Relaxed structures from a DFT study of Cr on Be's site in BeO (P63mc)

They can include metastable forms and reference structures, such as a clean host or a free molecule. Learned potentials proposed many of the starting structures, and made any amorphous part.

A periodic cell (Be51CrO52, charge -1, net moment 5 μB), relaxed in DD-RSH-CAM:
104
Lattice="6.7271 6.991 0 -2.6908 9.3213 0 4.0363 2.3303 8.741" pbc="T T T"
Cr 0.008 1.552 0.04
O 4.029 3.873 1.65
O -0.001 6.211 1.647
O 2.694 6.217 1.649
O 1.34 8.545 1.647
O 4.028 13.214 1.65
O 1.341 3.888 1.657
O 5.368 6.215 1.657
O -1.342 8.547 1.655
O 4.033 8.541 1.656
O 0.003 10.865 1.657
O 2.701 10.877 1.65
O 5.387 10.884 1.657
O 6.724 8.546 2.04
Be 2.68 3.098 2.182
Be 1.346 5.439 2.176
Be 4.032 5.431 2.184
Be -0.002 7.766 2.178
Be 2.689 7.771 2.178
Be 1.349 10.096 2.177
Be 4.049 10.094 2.177
Be 2.688 12.43 2.183
Be 5.379 12.433 2.178
Be 4.032 14.773 2.174
Be 5.373 7.766 2.259
Be -1.343 10.094 2.259
Be 6.725 10.106 2.26
O 2.685 3.102 3.839
O 1.345 5.446 3.823
O 4.03 5.428 3.837
O 0.001 7.761 3.833
O 2.684 7.773 3.829
O 1.354 10.093 3.822
O 4.045 10.094 3.832
O 2.69 12.427 3.832
O 5.38 12.435 3.828
O 4.038 14.766 3.824
O 5.338 7.747 3.9
O 8.11 7.739 3.899
O 6.721 10.147 3.9
Be 1.34 3.901 4.38
Be 4.031 3.879 4.383
Be 2.684 6.221 4.356
Be 5.379 6.208 4.379
Be 1.342 8.543 4.362
Be 4.024 8.541 4.39
Be 6.726 8.547 4.351
Be 0.011 10.863 4.378
Be 2.695 10.863 4.354
Be 5.374 10.888 4.39
Be 4.041 13.214 4.353
Be 6.728 13.205 4.362
Be 5.388 15.525 4.386
O 4.036 3.883 6.035
O 2.67 6.235 5.982
O 5.407 6.219 5.998
O 1.336 8.544 6.009
O 4.029 8.54 6.03
O 9.421 8.522 5.997
O 6.734 8.552 6.018
O 2.689 10.845 5.981
O 5.364 10.884 6.03
O 8.056 10.897 5.999
O 4.061 13.214 5.979
O 6.731 13.21 6.009
O 5.384 15.52 6.024
Be 2.64 3.078 6.541
Be 4.036 5.498 6.535
Be 1.341 10.1 6.543
Be 2.745 12.396 6.527
Be 8.078 12.434 6.543
Be 4.036 14.749 6.547
Be 2.679 7.777 6.558
Be 5.393 7.773 6.554
Be 8.069 7.757 6.553
Be 4.031 10.09 6.563
Be 6.718 10.104 6.554
Be 5.391 12.434 6.558
Be 6.727 14.757 6.556
O 4.032 5.779 8.077
O 9.123 9.93 8.083
O 2.99 12.254 8.069
O 6.72 5.416 8.195
O 8.039 7.706 8.204
O 2.652 7.826 8.205
O 5.413 7.808 8.203
O 4.055 10.049 8.205
O 6.675 10.106 8.202
O 5.452 12.432 8.206
O 8.092 12.436 8.193
O 6.728 14.758 8.207
O 8.061 17.103 8.192
Be 5.378 6.256 8.718
Be 4.043 8.538 8.728
Be 9.366 8.524 8.719
Be 6.727 8.555 8.728
Be 2.728 10.854 8.718
Be 5.372 10.87 8.728
Be 8.034 10.854 8.718
Be 4.077 13.171 8.72
Be 6.757 13.203 8.734
Be 9.424 13.26 8.721
Be 5.363 15.511 8.732
Be 8.059 15.563 8.734

A periodic cell (Be51CrO52, charge -2, net moment 4 μB), relaxed in DD-RSH-CAM:
104
Lattice="6.7271 6.991 0 -2.6908 9.3213 0 4.0363 2.3303 8.741" pbc="T T T"
Cr 0.061 1.611 0.062
Be 1.306 3.511 0.094
Be -0.398 11.059 0.115
O 1.344 8.542 1.647
O -1.342 8.55 1.649
O 2.707 10.878 1.648
O 4.033 13.217 1.649
O 1.354 3.914 1.741
O 4.038 3.879 1.656
O -0.001 6.217 1.653
O 2.699 6.222 1.658
O 5.373 6.213 1.655
O 4.031 8.547 1.651
O 0.024 10.869 1.733
O 5.39 10.885 1.652
O 6.685 8.523 2.031
Be 2.686 3.105 2.214
Be 1.348 5.445 2.174
Be 4.034 5.432 2.176
Be 0 7.771 2.164
Be 2.688 7.775 2.165
Be -1.346 10.112 2.249
Be 1.353 10.097 2.161
Be 4.051 10.099 2.168
Be 2.691 12.427 2.173
Be 5.388 12.432 2.171
Be 4.038 14.775 2.17
Be 5.35 7.756 2.263
Be 6.74 10.097 2.251
O 4.031 5.428 3.833
O 1.343 5.457 3.832
O 0.004 7.766 3.824
O 2.683 7.776 3.821
O 1.36 10.089 3.826
O 4.05 10.091 3.826
O 2.694 12.427 3.827
O 5.385 12.434 3.823
O 4.041 14.766 3.82
O 2.696 3.111 3.864
O 5.336 7.745 3.901
O 8.101 7.748 3.895
O 6.722 10.136 3.901
Be 2.679 6.227 4.348
Be 2.699 10.858 4.346
Be 1.34 3.904 4.38
Be 4.037 3.882 4.388
Be 5.38 6.208 4.382
Be 1.345 8.547 4.357
Be 4.024 8.538 4.391
Be 6.724 8.545 4.369
Be 0.013 10.866 4.374
Be 5.378 10.885 4.39
Be 4.047 13.211 4.356
Be 6.729 13.21 4.366
Be 5.394 15.532 4.377
O 4.04 3.886 6.029
O 2.661 6.242 5.96
O 5.411 6.214 5.989
O 1.339 8.549 6.003
O 4.026 8.536 6.022
O 6.741 8.549 6.024
O 9.428 8.53 5.998
O 2.691 10.835 5.962
O 5.366 10.871 6.021
O 8.061 10.899 6.003
O 4.063 13.212 5.971
O 6.734 13.216 6.001
O 5.402 15.531 6.003
Be 2.653 3.089 6.543
Be 4.029 5.511 6.515
Be 1.346 10.101 6.542
Be 2.755 12.386 6.513
Be 8.074 12.441 6.547
Be 4.059 14.754 6.546
Be 2.681 7.779 6.556
Be 5.394 7.759 6.598
Be 8.076 7.759 6.555
Be 4.036 10.084 6.563
Be 6.719 10.102 6.562
Be 5.391 12.431 6.598
Be 6.731 14.756 6.555
O 3.962 5.789 8.03
O 2.949 12.206 8.035
O 6.819 5.468 8.14
O 9.186 9.966 8.102
O 8.066 7.729 8.201
O 2.649 7.837 8.2
O 5.408 7.848 8.186
O 4.058 10.044 8.2
O 6.702 10.094 8.202
O 5.512 12.376 8.17
O 8.095 12.44 8.191
O 6.747 14.762 8.2
O 8.061 17.095 8.192
Be 4.078 8.523 8.717
Be 6.707 8.534 8.72
Be 9.376 8.536 8.714
Be 2.741 10.837 8.704
Be 5.383 10.897 8.707
Be 8.039 10.857 8.708
Be 6.724 13.185 8.714
Be 9.403 13.276 8.705
Be 5.387 15.521 8.721
Be 8.063 15.56 8.73

A periodic cell (Be51CrO52, charge -3, net moment 3 μB), relaxed in DD-RSH-CAM:
104
Lattice="6.7271 6.991 0 -2.6908 9.3213 0 4.0363 2.3303 8.741" pbc="T T T"
Be -1.365 8.714 0.014
Cr 0.186 1.421 0.072
Be 1.313 3.369 0.146
Be -0.35 10.94 0.089
O 1.355 3.881 1.736
O 4.041 3.886 1.657
O 0.022 6.19 1.662
O 2.699 6.215 1.658
O 5.369 6.213 1.669
O 1.354 8.529 1.665
O 4.012 8.54 1.653
O 2.725 10.869 1.657
O 5.387 10.898 1.652
O 4.026 13.202 1.653
O -1.308 8.411 1.784
Be -1.384 10.096 1.803
O 0.118 10.881 1.766
O 6.585 8.595 2.004
Be 2.699 3.075 2.22
Be 1.355 5.422 2.163
Be 4.037 5.433 2.175
Be 0.016 7.737 2.215
Be 2.683 7.767 2.174
Be 1.369 10.08 2.193
Be 4.061 10.095 2.166
Be 2.691 12.422 2.166
Be 5.394 12.436 2.166
Be 4.051 14.764 2.199
Be 5.332 7.761 2.275
Be 6.717 10.11 2.273
O 1.351 5.448 3.841
O 4.026 5.436 3.832
O 2.689 7.77 3.837
O 1.363 10.067 3.839
O 4.058 10.089 3.817
O 2.69 12.424 3.818
O 5.394 12.435 3.815
O 4.019 14.769 3.837
O 2.689 3.114 3.865
O 5.329 7.744 3.915
O 0.026 7.751 3.874
O 6.721 10.147 3.917
O 8.078 7.764 3.966
Be 2.693 10.839 4.321
Be 4.062 13.23 4.322
Be 1.343 3.901 4.388
Be 4.019 3.89 4.362
Be 2.683 6.223 4.362
Be 5.377 6.211 4.397
Be 1.347 8.539 4.383
Be 4.028 8.543 4.404
Be 6.746 8.533 4.365
Be -0.018 10.851 4.359
Be 5.377 10.889 4.395
Be 6.735 13.208 4.383
Be 5.388 15.565 4.362
O 2.684 10.817 5.905
O 4.096 13.245 5.902
O 4.021 3.906 5.98
O 2.67 6.244 5.987
O 5.398 6.224 6.01
O 1.34 8.546 6.025
O 9.431 8.543 6.011
O 4.018 8.555 6.032
O 6.728 8.564 6.039
O 5.358 10.887 6.027
O 8.057 10.902 6.015
O 6.737 13.21 6.021
O 5.4 15.535 6.024
Be 2.75 12.412 6.323
Be 2.658 3.096 6.541
Be 4.035 5.498 6.546
Be 8.073 7.77 6.549
Be 1.349 10.113 6.545
Be 4.055 14.763 6.549
Be 2.686 7.788 6.571
Be 5.386 7.785 6.613
Be 4.013 10.118 6.589
Be 6.709 10.107 6.571
Be 5.372 12.441 6.6
Be 8.075 12.442 6.564
Be 6.725 14.762 6.565
O 2.966 12.264 7.764
O 6.799 5.455 8.149
O 3.981 5.7 8.084
O 9.199 9.989 8.111
O 8.059 7.74 8.207
O 2.658 7.832 8.208
O 5.388 7.907 8.178
O 4.035 10.102 8.223
O 6.702 10.115 8.208
O 5.488 12.397 8.189
O 8.095 12.445 8.203
O 6.743 14.767 8.21
O 8.055 17.108 8.187
Be 6.698 8.543 8.715
Be 9.392 8.544 8.727
Be 4.069 8.57 8.726
Be 5.363 10.902 8.725
Be 8.039 10.865 8.717
Be 6.723 13.194 8.73
Be 9.427 13.266 8.719
Be 5.368 15.524 8.724
Be 8.071 15.58 8.734

A periodic cell (Be51CrO52, charge -4, net moment 2 μB), relaxed in DD-RSH-CAM:
104
Lattice="6.7271 6.991 0 -2.6908 9.3213 0 4.0363 2.3303 8.741" pbc="T T T"
Cr 0.171 1.456 0.109
Be -1.57 8.826 0.096
Be -0.387 10.953 0.116
Be 1.299 3.36 0.153
Be 5.826 6.525 0.157
O 1.356 3.887 1.748
O 4.039 3.882 1.662
O 0.022 6.194 1.666
O 2.694 6.209 1.662
O 5.369 6.213 1.74
O 1.365 8.523 1.669
O 4.009 8.541 1.657
O 2.73 10.868 1.661
O 5.381 10.911 1.655
O 4.028 13.21 1.66
O -1.282 8.429 1.794
Be -1.426 10.137 1.776
O 0.135 10.876 1.781
O 6.563 8.638 2.029
Be 2.705 3.07 2.222
Be 1.358 5.426 2.161
Be 4.039 5.43 2.156
Be 0.027 7.744 2.207
Be 2.688 7.756 2.167
Be 1.375 10.073 2.198
Be 4.062 10.093 2.168
Be 2.689 12.426 2.164
Be 5.391 12.448 2.164
Be 4.064 14.781 2.218
Be 5.337 7.767 2.287
Be 6.714 10.136 2.283
O 4.024 5.429 3.841
O 1.351 5.452 3.844
O 2.692 7.764 3.838
O 1.367 10.062 3.849
O 4.058 10.087 3.823
O 2.693 12.421 3.821
O 5.392 12.437 3.818
O 2.689 3.112 3.874
O 0.03 7.749 3.874
O 5.326 7.744 3.927
O 6.719 10.161 3.924
O 4.029 14.764 3.854
O 8.071 7.765 3.98
Be 2.693 10.838 4.335
Be 4.062 13.225 4.335
Be 1.341 3.904 4.391
Be 4.022 3.885 4.37
Be 2.687 6.218 4.364
Be 5.375 6.208 4.399
Be 1.349 8.531 4.386
Be 4.026 8.538 4.412
Be 6.743 8.536 4.378
Be -0.025 10.845 4.375
Be 5.376 10.891 4.403
Be 6.735 13.209 4.386
Be 5.392 15.566 4.375
O 2.683 10.817 5.917
O 4.09 13.232 5.913
O 4.027 3.896 5.986
O 2.668 6.234 5.988
O 5.396 6.212 6.013
O 1.338 8.529 6.017
O 4.009 8.546 6.03
O 9.428 8.539 6.014
O 6.71 8.568 6.031
O 5.355 10.884 6.022
O 8.051 10.905 6.007
O 6.736 13.203 6.019
O 5.398 15.518 6.022
Be 2.754 12.397 6.366
Be 2.649 3.089 6.55
Be 4.033 5.483 6.548
Be 2.682 7.78 6.576
Be 5.382 7.777 6.62
Be 8.06 7.764 6.599
Be 1.338 10.097 6.555
Be 4.013 10.11 6.617
Be 6.705 10.099 6.577
Be 5.372 12.428 6.609
Be 8.071 12.436 6.569
Be 4.055 14.751 6.563
Be 6.719 14.755 6.569
O 2.989 12.274 7.808
O 3.967 5.677 8.085
O 9.181 10.039 8.089
O 8.064 17.024 8.149
O 6.785 5.417 8.158
O 7.955 7.687 8.165
O 2.656 7.811 8.207
O 5.369 7.877 8.181
O 4.085 10.066 8.201
O 6.703 10.102 8.205
O 5.512 12.368 8.183
O 8.089 12.448 8.207
O 6.731 14.746 8.209
Be 6.713 8.506 8.688
Be 4.072 8.575 8.715
Be 5.358 10.875 8.71
Be 8.028 10.855 8.708
Be 6.716 13.187 8.728
Be 9.42 13.261 8.714
Be 5.349 15.547 8.704
Be 8.057 15.562 8.726

A periodic cell (Be51CrO52, charge +4), relaxed in DD-RSH-CAM:
104
Lattice="6.7271 6.991 0 -2.6908 9.3213 0 4.0363 2.3303 8.741" pbc="T T T"
Be 1.48 3.98 0.047
Be 2.693 6.229 0.007
Be -1.334 8.383 0.021
Be 0.141 10.929 0.045
Be 2.684 10.893 0.001
Be 1.361 13.202 0.004
Be 4.022 13.19 0.002
Be 5.349 6.057 0.056
Be 3.877 8.608 0.054
Be 5.244 10.979 0.051
O -0.003 6.202 1.625
O -1.349 8.537 1.619
O 6.734 8.545 1.6
O 2.695 10.872 1.65
O 5.376 10.882 1.643
O 4.035 13.209 1.645
O 1.352 3.891 1.654
O 4.032 3.877 1.656
O 2.688 6.221 1.658
O 5.369 6.201 1.659
O 1.33 8.537 1.653
O 4.016 8.545 1.658
O 0.012 10.868 1.657
Be 0.005 7.74 2.054
Be 2.702 3.109 2.202
Be 4.007 5.415 2.193
Be 1.35 5.46 2.186
Be 5.241 7.69 2.244
Be 2.66 7.76 2.189
Be -1.238 10.029 2.221
Be 1.373 10.088 2.179
Be 4.024 10.107 2.209
Be 6.722 10.238 2.234
Be 2.693 12.428 2.176
Be 5.372 12.448 2.185
Be 4.024 14.74 2.194
O 1.34 5.438 3.832
O 4.026 5.439 3.846
O 2.69 7.778 3.842
O 5.387 7.764 3.822
O 8.075 7.76 3.816
O 1.357 10.091 3.835
O 4.038 10.094 3.84
O 6.727 10.101 3.818
O 2.697 12.439 3.839
O 5.383 12.423 3.829
O 6.517 14.639 3.751
O 4.034 14.763 3.828
O 2.695 3.098 3.854
Be 1.338 3.89 4.345
Be 4.045 3.888 4.299
Be 2.722 10.907 4.348
Be 2.673 6.217 4.361
Be 5.378 6.211 4.358
Be 4.082 8.551 4.383
Be 6.728 8.558 4.368
Be 0.003 10.856 4.356
Be 5.371 10.868 4.379
Be 6.725 13.083 4.415
Be 4.05 13.211 4.354
Be 5.279 15.589 4.421
Be 1.664 8.728 4.5
O 2.688 6.217 6.013
O 5.391 6.215 6.004
O 4.041 8.541 6.018
O 6.732 8.548 6.008
O 9.416 8.542 6.008
O 1.36 8.559 6.011
O 2.69 10.872 6.004
O 5.381 10.876 6.019
O 8.066 10.881 6.004
O 4.048 13.209 6.007
O 6.735 13.203 6.02
O 5.38 15.54 6.02
O 4.034 3.882 6.053
Be 2.654 3.093 6.272
Be 4.041 5.483 6.364
Be 2.736 12.41 6.378
Be 5.396 7.777 6.542
Be 4.049 10.091 6.54
Be 6.714 10.095 6.543
Be 5.392 12.422 6.55
Be 8.07 12.433 6.547
Be 4.045 14.758 6.548
Be 6.723 14.756 6.549
Be 2.71 7.761 6.561
Be 8.058 7.767 6.554
Be 1.339 10.115 6.558
O 6.738 5.436 8.217
O 4.076 5.482 8.179
O 2.684 7.77 8.2
O 5.398 7.772 8.199
O 8.068 7.761 8.208
O 4.032 10.084 8.201
O 6.715 10.104 8.205
O 2.738 12.435 8.169
O 5.393 12.428 8.209
O 8.078 12.427 8.217
O 6.73 14.761 8.199
O 8.062 17.089 8.209
O 9.37 10.064 8.262
Cr 4.02 3.883 8.65
Be 4.051 8.519 8.725
Be 5.368 10.871 8.728

A periodic cell (Be51CrO52, charge -4, net moment 4 μB), relaxed in DD-RSH-CAM:
104
Lattice="6.7271 6.991 0 -2.6908 9.3213 0 4.0363 2.3303 8.741" pbc="T T T"
Be 4.104 8.568 0.009
Be 1.204 3.463 0.083
Be 5.51 10.4 0.116
Be -0.46 11.064 0.152
O -1.334 8.543 1.649
O 1.377 3.942 1.714
O 4.034 3.876 1.665
O -0.005 6.233 1.659
O 2.695 6.235 1.67
O 5.359 6.214 1.657
O 3.994 8.55 1.708
O 1.338 8.555 1.659
Be 6.702 9.898 1.7
O 0.026 10.873 1.735
O 2.698 10.887 1.661
O 5.324 10.951 1.722
O 4.019 13.243 1.657
Be 2.656 3.122 2.215
Be 1.327 5.438 2.164
Be 4.017 5.434 2.174
Be 0.006 7.764 2.17
Be 2.672 7.781 2.184
Be 1.362 10.106 2.165
Be 4.059 10.122 2.205
Be 2.695 12.435 2.171
Be 5.386 12.438 2.175
Be 4.033 14.782 2.169
Be 5.326 7.763 2.263
O 6.728 8.457 2.343
Be -1.303 10.079 2.279
O 4.021 5.418 3.827
O 1.336 5.457 3.827
O 0.007 7.755 3.836
O 2.657 7.781 3.833
O 1.38 10.096 3.833
O 2.695 12.432 3.832
O 5.379 12.458 3.849
O 4.044 14.777 3.816
O 2.695 3.102 3.864
O 5.25 7.712 3.907
O 8.192 7.697 3.924
O 4.039 10.097 3.856
Be 6.721 8.585 4.02
O 6.72 10.163 4.035
Be 2.657 6.23 4.341
Be 1.307 3.894 4.384
Be 4.028 3.881 4.382
Be 5.377 6.216 4.376
Be 1.339 8.547 4.373
Be 4.008 8.54 4.414
Be 0.032 10.857 4.388
Be 2.71 10.861 4.36
Be 5.407 10.879 4.402
Be 4.053 13.219 4.359
Be 6.73 13.201 4.372
Be 5.407 15.522 4.402
O 2.645 6.257 5.925
O 4.047 3.883 6.012
O 5.446 6.218 5.953
O 1.326 8.558 6.002
O 4.029 8.557 6.023
O 2.69 10.844 5.976
O 8.086 10.916 6.017
O 4.062 13.217 5.975
O 6.733 13.22 6.008
O 5.399 15.513 6.025
O 6.748 17.845 5.995
O 6.756 8.541 6.078
O 5.359 10.891 6.054
Be 2.644 3.08 6.513
Be 4.041 5.576 6.458
Be 2.76 12.395 6.504
Be 2.704 7.788 6.618
Be 5.421 7.794 6.607
Be 8.05 7.766 6.551
Be 1.344 10.097 6.555
Be 4.051 10.093 6.582
Be 6.737 10.085 6.553
Be 5.4 12.428 6.617
Be 8.09 12.451 6.555
Be 4.044 14.754 6.561
Be 6.736 14.758 6.57
O 4.008 5.995 7.879
O 2.955 12.217 8.031
O 9.161 9.893 8.053
O 6.775 5.445 8.163
O 8.055 7.703 8.217
O 5.42 7.943 8.181
O 2.655 8.004 8.162
O 4.08 10.094 8.214
O 6.737 10.128 8.226
O 5.533 12.393 8.181
O 8.083 12.446 8.173
O 6.738 14.769 8.209
O 8.045 17.125 8.198
Cr 4.028 3.837 8.667
Be 4.052 8.533 8.69
Be 9.361 8.503 8.712
Be 6.71 8.576 8.715
Be 2.751 10.838 8.704
Be 5.415 10.911 8.703
Be 6.756 13.195 8.716
Be 5.357 15.507 8.73
Be 8.086 15.565 8.724

A periodic cell (Be51CrO52, charge +4), relaxed in HSE06:
104
Lattice="6.7271 6.991 0 -2.6908 9.3213 0 4.0363 2.3303 8.741" pbc="T T T"
Be 1.477 3.978 0.048
Be 2.69 6.226 0.007
Be -1.33 8.387 0.021
Be 0.142 10.93 0.045
Be 2.684 10.891 0.004
Be 5.251 10.976 0.047
Be 1.361 13.2 0.006
Be 4.023 13.191 0.002
Be 5.35 6.054 0.052
Be 3.877 8.609 0.05
O 0 6.203 1.628
O -1.352 8.54 1.623
O 6.733 8.545 1.595
O 5.377 10.882 1.643
O 4.034 13.208 1.644
O 1.353 3.888 1.656
O 4.033 3.88 1.657
O 2.69 6.218 1.656
O 5.371 6.204 1.656
O 1.331 8.538 1.654
O 4.02 8.545 1.655
O 0.007 10.871 1.655
O 2.693 10.873 1.652
Be 0.002 7.743 2.082
Be 2.704 3.11 2.204
Be 4.01 5.418 2.196
Be 1.351 5.458 2.188
Be 5.25 7.695 2.241
Be 2.661 7.758 2.186
Be -1.245 10.033 2.221
Be 1.368 10.089 2.178
Be 4.024 10.107 2.204
Be 6.723 10.229 2.23
Be 2.692 12.429 2.179
Be 5.375 12.451 2.179
Be 4.028 14.741 2.189
O 1.345 5.438 3.832
O -0.183 7.66 3.764
O 2.686 7.774 3.837
O 5.388 7.768 3.822
O 8.072 7.765 3.819
O 1.348 10.087 3.831
O 4.039 10.099 3.835
O 6.726 10.1 3.818
O 2.696 12.434 3.843
O 5.385 12.434 3.824
O 4.039 14.758 3.825
O 2.694 3.101 3.857
O 4.035 5.438 3.85
Be 1.336 3.891 4.349
Be 4.045 3.887 4.309
Be 2.678 6.214 4.361
Be 5.385 6.217 4.361
Be 4.075 8.554 4.381
Be 6.728 8.557 4.373
Be 0 10.859 4.356
Be 2.718 10.897 4.352
Be 5.377 10.868 4.383
Be 6.739 13.112 4.414
Be 4.049 13.211 4.357
Be 5.305 15.58 4.414
Be 1.613 8.695 4.479
O 2.687 6.22 6.012
O 5.394 6.22 6.006
O 4.041 8.538 6.015
O 6.734 8.549 6.01
O 9.413 8.536 6.009
O 1.349 8.551 6.01
O 2.689 10.867 6.006
O 5.38 10.878 6.017
O 8.063 10.88 6.008
O 4.048 13.209 6.008
O 6.737 13.204 6.023
O 5.382 15.54 6.019
O 4.033 3.883 6.07
Be 2.65 3.088 6.292
Be 4.042 5.488 6.375
Be 2.738 12.406 6.388
Be 5.396 7.78 6.544
Be 4.049 10.088 6.537
Be 6.712 10.094 6.544
Be 5.394 12.424 6.548
Be 8.071 12.433 6.546
Be 4.047 14.76 6.546
Be 2.706 7.765 6.557
Be 8.057 7.764 6.556
Be 1.338 10.109 6.552
Be 6.718 14.754 6.553
O 6.736 5.435 8.211
O 4.074 5.506 8.176
O 2.686 7.773 8.198
O 5.393 7.773 8.199
O 8.062 7.759 8.208
O 4.036 10.089 8.196
O 6.714 10.099 8.203
O 9.346 10.05 8.248
O 2.758 12.423 8.167
O 5.393 12.425 8.206
O 8.078 12.428 8.21
O 6.731 14.758 8.2
O 8.065 17.09 8.203
Cr 4.013 3.882 8.625
Be 4.05 8.529 8.726
Be 5.37 10.87 8.732

A periodic cell (Be51CrO52, charge -4, net moment 4 μB), relaxed in HSE06:
104
Lattice="6.7271 6.991 0 -2.6908 9.3213 0 4.0363 2.3303 8.741" pbc="T T T"
Be 4.094 8.572 0.006
Be 1.208 3.467 0.078
Be 5.517 10.411 0.117
Be -0.451 11.062 0.147
O 1.377 3.943 1.717
O 4.033 3.876 1.663
O -0.003 6.231 1.66
O 2.697 6.236 1.665
O 5.356 6.212 1.659
O -1.332 8.541 1.653
O 1.338 8.555 1.659
O 3.998 8.55 1.698
Be 6.715 9.917 1.697
O 0.028 10.873 1.732
O 2.704 10.888 1.661
O 5.332 10.949 1.721
O 4.019 13.242 1.661
Be 2.657 3.12 2.214
Be 1.331 5.441 2.166
Be 4.016 5.432 2.177
Be 0.006 7.763 2.171
Be 2.673 7.78 2.182
Be 5.329 7.762 2.249
Be 1.365 10.106 2.164
Be 4.064 10.117 2.204
Be 2.694 12.435 2.175
Be 5.387 12.441 2.176
Be 4.034 14.785 2.169
O 6.725 8.463 2.328
Be -1.308 10.081 2.26
O 4.023 5.42 3.828
O 1.332 5.457 3.825
O 0.007 7.758 3.834
O 2.659 7.783 3.829
O 1.377 10.093 3.829
O 2.7 12.431 3.832
O 5.379 12.456 3.846
O 4.047 14.775 3.812
O 2.693 3.101 3.862
O 5.255 7.716 3.905
O 8.186 7.699 3.923
O 4.041 10.098 3.855
Be 6.722 8.577 4.008
O 6.719 10.157 4.027
Be 2.657 6.23 4.334
Be 1.308 3.893 4.378
Be 4.029 3.878 4.371
Be 5.384 6.216 4.37
Be 1.339 8.546 4.378
Be 4.008 8.542 4.415
Be 0.03 10.858 4.388
Be 2.708 10.86 4.36
Be 5.405 10.879 4.401
Be 4.054 13.221 4.361
Be 6.727 13.203 4.375
Be 5.404 15.523 4.405
O 5.448 6.218 5.948
O 2.641 6.253 5.919
O 4.046 3.886 5.997
O 1.329 8.554 6.009
O 4.032 8.552 6.027
O 2.691 10.843 5.976
O 8.084 10.915 6.014
O 4.06 13.218 5.976
O 6.731 13.217 6.012
O 5.401 15.518 6.03
O 6.748 17.846 5.999
O 6.752 8.543 6.078
O 5.357 10.891 6.054
Be 4.041 5.556 6.444
Be 2.65 3.088 6.517
Be 2.749 12.4 6.505
Be 2.708 7.774 6.619
Be 5.421 7.784 6.611
Be 8.049 7.772 6.557
Be 1.347 10.097 6.556
Be 4.048 10.09 6.588
Be 6.735 10.084 6.556
Be 5.392 12.431 6.618
Be 8.089 12.448 6.556
Be 4.043 14.757 6.559
Be 6.735 14.756 6.572
O 4.009 5.987 7.864
O 2.955 12.22 8.032
O 9.163 9.906 8.06
O 6.775 5.449 8.162
O 8.061 7.706 8.223
O 5.419 7.92 8.195
O 2.653 7.979 8.173
O 4.074 10.09 8.219
O 6.731 10.13 8.228
O 5.516 12.403 8.19
O 8.081 12.449 8.177
O 6.74 14.77 8.212
O 8.048 17.119 8.198
Cr 4.028 3.863 8.683
Be 4.05 8.525 8.7
Be 9.374 8.514 8.722
Be 6.714 8.57 8.714
Be 2.736 10.843 8.713
Be 5.405 10.912 8.709
Be 6.753 13.198 8.722
Be 5.36 15.507 8.733
Be 8.085 15.561 8.732
